Relaxed structures: MgZr3Ti2

In MgZr3Ti2, one Mg atom in 4 was replaced by Mn, Ag or In. All runs used one cell of 24 atoms, in which the atoms and the lattice relaxed.

MgZr3Ti2 (P4/mmm), relaxed in r2SCAN+rVV10:
{"group": "P4/mmm", "cell": {"a": 3.038, "c": 13.704}, "sites": [["Mg", "1a", 0, 0, 0], ["Ti", "2g", 0, 0, 0.34], ["Zr", "1d", 0.5, 0.5, 0.5], ["Zr", "2h", 0.5, 0.5, 0.1893]]}

Mn substituting for Mg in MgZr3Ti2 (P4/mmm), 1 in 4, spin-polarized, relaxed in r2SCAN:
{"group": "I4/mmm", "cell": {"a": 6.123, "c": 26.766}, "sites": [["Mg", "2b", 0, 0, 0.5], ["Mg", "4c", 0, 0.5, 0], ["Mn", "2a", 0, 0, 0], ["Ti", "4e", 0, 0, 0.1691], ["Ti", "4e", 0, 0, 0.3318], ["Ti", "8g", 0, 0.5, 0.1684], ["Zr", "8f", 0.25, 0.25, 0.25], ["Zr", "16m", 0.247, 0.247, 0.0911]]}

Mn substituting for Mg in MgZr3Ti2 (P4/mmm), 1 in 4, spin-polarized, relaxed in PBEsol:
{"group": "I4/mmm", "cell": {"a": 6.067, "c": 25.993}, "sites": [["Mg", "2b", 0, 0, 0.5], ["Mg", "4c", 0, 0.5, 0], ["Mn", "2a", 0, 0, 0], ["Ti", "4e", 0, 0, 0.1697], ["Ti", "4e", 0, 0, 0.3317], ["Ti", "8g", 0, 0.5, 0.1686], ["Zr", "8f", 0.25, 0.25, 0.25], ["Zr", "16m", 0.2456, 0.2456, 0.0897]]}

Mn substituting for Mg in MgZr3Ti2 (P4/mmm), 1 in 4, spin-polarized, relaxed in r2SCAN+rVV10:
{"group": "I4/mmm", "cell": {"a": 6.109, "c": 26.62}, "sites": [["Mg", "2b", 0, 0, 0.5], ["Mg", "4c", 0, 0.5, 0], ["Mn", "2a", 0, 0, 0], ["Ti", "4e", 0, 0, 0.1692], ["Ti", "4e", 0, 0, 0.3318], ["Ti", "8g", 0, 0.5, 0.1685], ["Zr", "8f", 0.25, 0.25, 0.25], ["Zr", "16m", 0.2469, 0.2469, 0.0908]]}

Ag substituting for Mg in MgZr3Ti2 (P4/mmm), 1 in 4, relaxed in r2SCAN:
{"group": "I4/mmm", "cell": {"a": 6.101, "c": 26.95}, "sites": [["Ag", "2a", 0, 0, 0], ["Mg", "2b", 0, 0, 0.5], ["Mg", "4c", 0, 0.5, 0], ["Ti", "4e", 0, 0, 0.1687], ["Ti", "4e", 0, 0, 0.3316], ["Ti", "8g", 0, 0.5, 0.1685], ["Zr", "8f", 0.25, 0.25, 0.25], ["Zr", "16m", 0.2491, 0.2491, 0.0919]]}

Ag substituting for Mg in MgZr3Ti2 (P4/mmm), 1 in 4, relaxed in PBEsol:
{"group": "I4/mmm", "cell": {"a": 6.035, "c": 26.444}, "sites": [["Ag", "2a", 0, 0, 0], ["Mg", "2b", 0, 0, 0.5], ["Mg", "4c", 0, 0.5, 0], ["Ti", "4e", 0, 0, 0.1697], ["Ti", "4e", 0, 0, 0.3307], ["Ti", "8g", 0, 0.5, 0.1695], ["Zr", "8f", 0.25, 0.25, 0.25], ["Zr", "16m", 0.2489, 0.2489, 0.0919]]}

Ag substituting for Mg in MgZr3Ti2 (P4/mmm), 1 in 4, relaxed in r2SCAN+rVV10:
{"group": "I4/mmm", "cell": {"a": 6.08, "c": 26.857}, "sites": [["Ag", "2a", 0, 0, 0], ["Mg", "2b", 0, 0, 0.5], ["Mg", "4c", 0, 0.5, 0], ["Ti", "4e", 0, 0, 0.1688], ["Ti", "4e", 0, 0, 0.3316], ["Ti", "8g", 0, 0.5, 0.1686], ["Zr", "8f", 0.25, 0.25, 0.25], ["Zr", "16m", 0.249, 0.249, 0.0917]]}

In substituting for Mg in MgZr3Ti2 (P4/mmm), 1 in 4, relaxed in r2SCAN:
{"group": "I4/mmm", "cell": {"a": 6.105, "c": 27.199}, "sites": [["In", "2a", 0, 0, 0], ["Mg", "2b", 0, 0, 0.5], ["Mg", "4c", 0, 0.5, 0], ["Ti", "4e", 0, 0, 0.1696], ["Ti", "4e", 0, 0, 0.3304], ["Ti", "8g", 0, 0.5, 0.1691], ["Zr", "8f", 0.25, 0.25, 0.25], ["Zr", "16m", 0.2496, 0.2496, 0.4071]]}

In substituting for Mg in MgZr3Ti2 (P4/mmm), 1 in 4, relaxed in PBEsol:
{"group": "I4/mmm", "cell": {"a": 6.033, "c": 26.766}, "sites": [["In", "2a", 0, 0, 0], ["Mg", "2b", 0, 0, 0.5], ["Mg", "4c", 0, 0.5, 0], ["Ti", "4e", 0, 0, 0.1704], ["Ti", "4e", 0, 0, 0.3294], ["Ti", "8g", 0, 0.5, 0.17], ["Zr", "8f", 0.25, 0.25, 0.25], ["Zr", "16m", 0.2496, 0.2496, 0.4069]]}

In substituting for Mg in MgZr3Ti2 (P4/mmm), 1 in 4, relaxed in r2SCAN+rVV10:
{"group": "I4/mmm", "cell": {"a": 6.085, "c": 27.105}, "sites": [["In", "2a", 0, 0, 0], ["Mg", "2b", 0, 0, 0.5], ["Mg", "4c", 0, 0.5, 0], ["Ti", "4e", 0, 0, 0.1696], ["Ti", "4e", 0, 0, 0.3303], ["Ti", "8g", 0, 0.5, 0.1691], ["Zr", "8f", 0.25, 0.25, 0.25], ["Zr", "16m", 0.2496, 0.2496, 0.4073]]}
